TlAg2I3 (Cmcm)

TlAg2I3 was modelled from CsAg2I3 (Cmcm; itself made from CsCu2Cl3 by substitution) by replacing Cs by Tl.

Method
Our DFT code relaxed the cell in PBEsol, with our DFT code's soft PAW datasets, plane waves to 420 eV, Gaussian smearing of 0.02 eV. That geometry also served for the hybrid HSE06@PBE (GPAW) and r2SCAN+rVV10 (VASP). A copy was also relaxed with the machine-learned potential SevenNet-0.

Computing times, on virtual CPUs of a shared Intel Xeon (Granite Rapids) server
Method | k-points | One run
PBEsol (our DFT code) | 3×3×4 | 2.1 min on 1 CPU
r2SCAN+rVV10 (VASP) | 3×3×4 | not given
HSE06@PBE (GPAW) | 2×2×2 | not given
SevenNet-0 | n/a | under 1 s on 1 CPU
One run is the wall time to compute the 12-atom cell from scratch, at fixed geometry with those k-points, plus any analysis of its bands, orbitals and charges, which differs between methods.

The HSE06@PBE k-mesh misses a band edge, which was reached by a step of 0.78 eV along the PBEsol bands. Spin-orbit coupling is left out of the properties listed below, though the crystal holds I and Tl. The formation energy's elemental references include the I2 molecule. In PBEsol, the valence edge lies off the points of symmetry and was only roughly located, which at times puts the hole mass 10% or more off.

Structure
Orthorhombic, Cmcm (No. 63), with a = 10.512 Å, b = 14.165 Å, c = 5.616 Å
Ag 8e (0.1914, 0, 0)
I 4c (0, 0.1130, 1/4), 8g (0.1959, 0.3536, 1/4)
Tl 4c (0, 0.7334, 1/4)

Tl has 8 I at 3.55 to 3.69 Å.

Stability
At 0 K, PBEsol finds no imaginary vibration at the zone centre, though SevenNet-0 finds a vibration that is very soft or unstable.

Properties
Property | Method and value
Band gap (eV) | PBEsol gives 2.02, HSE06@PBE gives 2.94, r2SCAN+rVV10 gives 2.56
Formation energy (eV/atom) | PBEsol gives −0.466, SevenNet-0 gives −0.499
Volume per atom (Å³) | PBEsol gives 34.84, SevenNet-0 gives 39.98
Bulk modulus (GPa) | PBEsol gives 17
Harmonic-mean hole mass (m_e) | PBEsol gives 0.77
Shear modulus (GPa) | PBEsol gives 7
Debye temperature from elasticity (K) | PBEsol gives 108

In PBEsol the gap is direct; the valence edge is mainly I p. Local-orbital PBE in the program SIESTA has no result, as its relaxation didn't settle in 14 steps.